Relaxed structures: LaAuGa2

One point defect at a time was put into LaAuGa2: La vacancy; Ga-on-Au antisite; La-on-Au antisite. The perfect cell has 32 atoms. Its lattice was held, and the atoms relaxed.

LaAuGa2 (R-3m), relaxed in r2SCAN+SOC:
{"group": "R-3m", "cell": {"a": 4.344, "c": 16.234}, "sites": [["Au", "3b", 0, 0, 0.5], ["Ga", "6c", 0, 0, 0.215], ["La", "3a", 0, 0, 0]]}

A neutral La vacancy in LaAuGa2 (R-3m), 32-atom cell, relaxed in r2SCAN:
{"group": "R-3m", "cell": {"a": 8.711, "c": 32.44}, "sites": [["Au", "6c", 0, 0, 0.2522], ["Au", "18h", 0.001, 0.5005, 0.2486], ["Ga", "6c", 0, 0, 0.1063], ["Ga", "6c", 0, 0, 0.3923], ["Ga", "18h", 0.0024, 0.5012, 0.8928], ["Ga", "18h", 0.0153, 0.5076, 0.6102], ["La", "3b", 0, 0, 0.5], ["La", "9d", 0, 0.5, 0.5], ["La", "9e", 0, 0.5, 0]]}

A neutral La vacancy in LaAuGa2 (R-3m), 32-atom cell, relaxed in PBEsol:
{"group": "R-3m", "cell": {"a": 8.687, "c": 31.497}, "sites": [["Au", "6c", 0, 0, 0.2533], ["Au", "18h", 0.0014, 0.5007, 0.2482], ["Ga", "6c", 0, 0, 0.1067], ["Ga", "6c", 0, 0, 0.3915], ["Ga", "18h", 0.004, 0.502, 0.8925], ["Ga", "18h", 0.0193, 0.5096, 0.612], ["La", "3b", 0, 0, 0.5], ["La", "9d", 0, 0.5, 0.5], ["La", "9e", 0, 0.5, 0]]}

A neutral La vacancy in LaAuGa2 (R-3m), 32-atom cell, relaxed in r2SCAN+SOC:
{"group": "R-3m", "cell": {"a": 8.688, "c": 32.468}, "sites": [["Au", "6c", 0, 0, 0.2521], ["Au", "18h", 0.0011, 0.5005, 0.2485], ["Ga", "6c", 0, 0, 0.1062], ["Ga", "6c", 0, 0, 0.3924], ["Ga", "18h", 0.0027, 0.5013, 0.8929], ["Ga", "18h", 0.015, 0.5075, 0.61], ["La", "3b", 0, 0, 0.5], ["La", "9d", 0, 0.5, 0.5], ["La", "9e", 0, 0.5, 0]]}

A neutral Ga-on-Au antisite in LaAuGa2 (R-3m), 32-atom cell, relaxed in r2SCAN:
{"group": "R-3m", "cell": {"a": 8.711, "c": 32.44}, "sites": [["Au", "3b", 0, 0, 0.5], ["Au", "9d", 0, 0.5, 0.5], ["Au", "9e", 0, 0.5, 0], ["Ga", "3a", 0, 0, 0], ["Ga", "6c", 0, 0, 0.1424], ["Ga", "6c", 0, 0, 0.3578], ["Ga", "18h", 0.0006, 0.5003, 0.1423], ["Ga", "18h", 0.003, 0.5015, 0.3583], ["La", "6c", 0, 0, 0.249], ["La", "18h", 0.0011, 0.5006, 0.7498]]}

A neutral Ga-on-Au antisite in LaAuGa2 (R-3m), 32-atom cell, relaxed in PBEsol:
{"group": "R-3m", "cell": {"a": 8.687, "c": 31.497}, "sites": [["Au", "3b", 0, 0, 0.5], ["Au", "9d", 0, 0.5, 0.5], ["Au", "9e", 0, 0.5, 0], ["Ga", "3a", 0, 0, 0], ["Ga", "6c", 0, 0, 0.1416], ["Ga", "6c", 0, 0, 0.3584], ["Ga", "18h", 0.0007, 0.5003, 0.1416], ["Ga", "18h", 0.0031, 0.5016, 0.359], ["La", "6c", 0, 0, 0.249], ["La", "18h", 0.0009, 0.5005, 0.7498]]}

A neutral Ga-on-Au antisite in LaAuGa2 (R-3m), 32-atom cell, relaxed in r2SCAN+SOC:
{"group": "R-3m", "cell": {"a": 8.688, "c": 32.468}, "sites": [["Au", "3a", 0, 0, 0], ["Au", "9d", 0, 0.5, 0.5], ["Au", "9e", 0, 0.5, 0], ["Ga", "3b", 0, 0, 0.5], ["Ga", "6c", 0, 0, 0.1423], ["Ga", "6c", 0, 0, 0.3576], ["Ga", "18h", 0.0006, 0.5003, 0.6424], ["Ga", "18h", 0.0032, 0.5016, 0.8584], ["La", "6c", 0, 0, 0.2513], ["La", "18h", 0.0008, 0.5004, 0.2501]]}

A neutral La-on-Au antisite in LaAuGa2 (R-3m), 32-atom cell, relaxed in r2SCAN:
{"group": "R3", "cell": {"a": 8.711, "c": 32.44}, "sites": [["Au", "3a", 0, 0, 0.2495], ["Au", "9b", 0, 0.5705, 0.7495], ["Au", "9b", 0.1572, 0.8238, 0.5828], ["Ga", "3a", 0, 0, 0.1046], ["Ga", "3a", 0, 0, 0.3945], ["Ga", "3a", 0, 0, 0.6113], ["Ga", "3a", 0, 0, 0.8877], ["Ga", "9b", 0.0002, 0.4901, 0.6063], ["Ga", "9b", 0.0373, 0.4621, 0.109], ["Ga", "9b", 0.1288, 0.3706, 0.7233], ["Ga", "9b", 0.1568, 0.3335, 0.226], ["La", "3a", 0, 0, 0.5059], ["La", "3a", 0, 0, 0.7496], ["La", "3a", 0, 0, 0.9931], ["La", "9b", 0.0127, 0.5199, 0.9973], ["La", "9b", 0.1595, 0.8134, 0.8351]]}

A neutral La-on-Au antisite in LaAuGa2 (R-3m), 32-atom cell, relaxed in PBEsol:
{"group": "R3", "cell": {"a": 8.687, "c": 31.497}, "sites": [["Au", "3a", 0, 0, 0.2491], ["Au", "9b", 0.1018, 0.7684, 0.0824], ["Au", "9b", 0.1553, 0.822, 0.5824], ["Ga", "3a", 0, 0, 0.1049], ["Ga", "3a", 0, 0, 0.3933], ["Ga", "3a", 0, 0, 0.6119], ["Ga", "3a", 0, 0, 0.8863], ["Ga", "9b", 0.0007, 0.4884, 0.6066], ["Ga", "9b", 0.0345, 0.4636, 0.1096], ["Ga", "9b", 0.1303, 0.3679, 0.7219], ["Ga", "9b", 0.1551, 0.334, 0.2249], ["La", "3a", 0, 0, 0.5057], ["La", "3a", 0, 0, 0.7491], ["La", "3a", 0, 0, 0.9925], ["La", "9b", 0.0122, 0.5218, 0.997], ["La", "9b", 0.1571, 0.8116, 0.8345]]}

A neutral La-on-Au antisite in LaAuGa2 (R-3m), 32-atom cell, relaxed in r2SCAN+SOC:
{"group": "R32", "cell": {"a": 8.688, "c": 32.468}, "sites": [["Au", "3b", 0, 0, 0.5], ["Au", "9d", 0, 0.5704, 0], ["Au", "9e", 0, 0.5094, 0.5], ["Ga", "6c", 0, 0, 0.1383], ["Ga", "6c", 0, 0, 0.3552], ["Ga", "18f", 0.0002, 0.4902, 0.8567], ["Ga", "18f", 0.0375, 0.4622, 0.3595], ["La", "3a", 0, 0, 0], ["La", "6c", 0, 0, 0.2435], ["La", "18f", 0.0126, 0.5201, 0.2477]]}
